Relaxed structures: LaAgSTe

Biaxial strain was applied to LaAgSTe in the (010) plane. Positive strain is tensile. Indices refer to the conventional cell of the ordered crystal (P21/c). The atoms and the rest of the lattice relaxed, so that the only stress is the imposed one.

LaAgSTe (P21/c), relaxed in LDA (CP2K):
{"group": "P2_1/c", "cell": {"a": 6.546, "b": 7.73, "c": 7.623, "beta": 94.73}, "sites": [["Ag", "4e", 0.0619, 0.1738, 0.5297], ["La", "4e", 0.3512, 0.5282, 0.7233], ["S", "4e", 0.4279, 0.229, 0.4966], ["Te", "4e", 0.144, 0.5897, 0.2898]]}

LaAgSTe (P21/c), -1.6% biaxial strain in the (010) plane, relaxed in PBE (VASP):
{"group": "P2_1/c", "cell": {"a": 6.608, "b": 7.989, "c": 7.666, "beta": 95.02}, "sites": [["Ag", "4e", 0.0631, 0.1728, 0.5331], ["La", "4e", 0.3555, 0.5287, 0.7245], ["S", "4e", 0.4307, 0.2296, 0.495], ["Te", "4e", 0.1403, 0.5913, 0.2908]]}

LaAgSTe (P21/c), -1.6% biaxial strain in the (010) plane, relaxed in LDA (CP2K):
{"group": "P2_1/c", "cell": {"a": 6.442, "b": 7.842, "c": 7.501, "beta": 94.72}, "sites": [["Ag", "4e", 0.0598, 0.1716, 0.5335], ["La", "4e", 0.3509, 0.5283, 0.7234], ["S", "4e", 0.4275, 0.2287, 0.4957], ["Te", "4e", 0.1461, 0.5894, 0.2912]]}

LaAgSTe (P21/c), -0.8% biaxial strain in the (010) plane, relaxed in PBE (VASP):
{"group": "P2_1/c", "cell": {"a": 6.661, "b": 7.933, "c": 7.729, "beta": 95.02}, "sites": [["Ag", "4e", 0.0643, 0.1737, 0.5311], ["La", "4e", 0.3555, 0.5287, 0.7246], ["S", "4e", 0.431, 0.2299, 0.4956], ["Te", "4e", 0.1392, 0.5918, 0.2899]]}

LaAgSTe (P21/c), -0.8% biaxial strain in the (010) plane, relaxed in LDA (CP2K):
{"group": "P2_1/c", "cell": {"a": 6.494, "b": 7.785, "c": 7.562, "beta": 94.72}, "sites": [["Ag", "4e", 0.0608, 0.1727, 0.5316], ["La", "4e", 0.3511, 0.5283, 0.7233], ["S", "4e", 0.4277, 0.2288, 0.4962], ["Te", "4e", 0.1451, 0.5895, 0.2905]]}

LaAgSTe (P21/c), +0.8% biaxial strain in the (010) plane, relaxed in PBE (VASP):
{"group": "P2_1/c", "cell": {"a": 6.769, "b": 7.825, "c": 7.853, "beta": 95.02}, "sites": [["Ag", "4e", 0.0666, 0.176, 0.5273], ["La", "4e", 0.3558, 0.5288, 0.725], ["S", "4e", 0.4316, 0.2309, 0.4964], ["Te", "4e", 0.1366, 0.593, 0.2881]]}

LaAgSTe (P21/c), +0.8% biaxial strain in the (010) plane, relaxed in LDA (CP2K):
{"group": "P2_1/c", "cell": {"a": 6.599, "b": 7.677, "c": 7.684, "beta": 94.72}, "sites": [["Ag", "4e", 0.0632, 0.1748, 0.5279], ["La", "4e", 0.3516, 0.5282, 0.7235], ["S", "4e", 0.4283, 0.2294, 0.497], ["Te", "4e", 0.1425, 0.5899, 0.289]]}

LaAgSTe (P21/c), +1.6% biaxial strain in the (010) plane, relaxed in PBE (VASP):
{"group": "P2_1/c", "cell": {"a": 6.823, "b": 7.774, "c": 7.916, "beta": 95.02}, "sites": [["Ag", "4e", 0.0678, 0.1772, 0.5256], ["La", "4e", 0.356, 0.5287, 0.7254], ["S", "4e", 0.4319, 0.2316, 0.4968], ["Te", "4e", 0.135, 0.5937, 0.2869]]}

LaAgSTe (P21/c), +1.6% biaxial strain in the (010) plane, relaxed in LDA (CP2K):
{"group": "P2_1/c", "cell": {"a": 6.651, "b": 7.624, "c": 7.745, "beta": 94.72}, "sites": [["Ag", "4e", 0.0645, 0.1759, 0.526], ["La", "4e", 0.3518, 0.5281, 0.7237], ["S", "4e", 0.4287, 0.2298, 0.4973], ["Te", "4e", 0.1409, 0.5902, 0.2882]]}

LaAgSTe (P21/c), +1.6% biaxial strain in the (010) plane, other dimensions held, relaxed in PBE (VASP):
{"group": "P2_1/c", "cell": {"a": 6.823, "b": 7.878, "c": 7.916, "beta": 95.02}, "sites": [["Ag", "4e", 0.0695, 0.1739, 0.5286], ["La", "4e", 0.3574, 0.5281, 0.726], ["S", "4e", 0.4323, 0.2316, 0.4966], ["Te", "4e", 0.1338, 0.5964, 0.2869]]}

LaAgSTe (P21/c), +1.6% biaxial strain in the (010) plane, other dimensions held, relaxed in LDA (CP2K):
{"group": "P2_1/c", "cell": {"a": 6.651, "b": 7.73, "c": 7.745, "beta": 94.72}, "sites": [["Ag", "4e", 0.0663, 0.1724, 0.5291], ["La", "4e", 0.3533, 0.5273, 0.7244], ["S", "4e", 0.4289, 0.23, 0.4971], ["Te", "4e", 0.1397, 0.5935, 0.2882]]}
